Relaxed structures: PbSe

Films of PbSe were cut with (001) or (110) faces. Each has the bulk's composition, and bare surfaces. The in-plane lattice was held at the bulk's, and all atoms relaxed.

The (001) surface of PbSe (Fm-3m), 9.2 Å film, relaxed in r2SCAN:
6
Lattice="4.3683 0 0 0 4.3683 0 0 0 19.1016" pbc="T T F"
Se 0 0 6.536
Pb 2.184 2.184 6.593
Pb 0 0 9.551
Se 2.184 2.184 9.551
Pb 2.184 2.184 12.508
Se 0 0 12.566

The (110) surface of PbSe (Fm-3m), 8.6 Å film, relaxed in r2SCAN:
8
Lattice="4.3683 0 0 0 6.1777 0 0 0 19.4717" pbc="T T F"
Pb 2.184 3.089 6.494
Se 2.184 0 6.559
Se 0 3.089 8.335
Pb 0 0 8.414
Se 2.184 0 11.137
Pb 2.184 3.089 11.058
Se 0 3.089 12.913
Pb 0 0 12.977
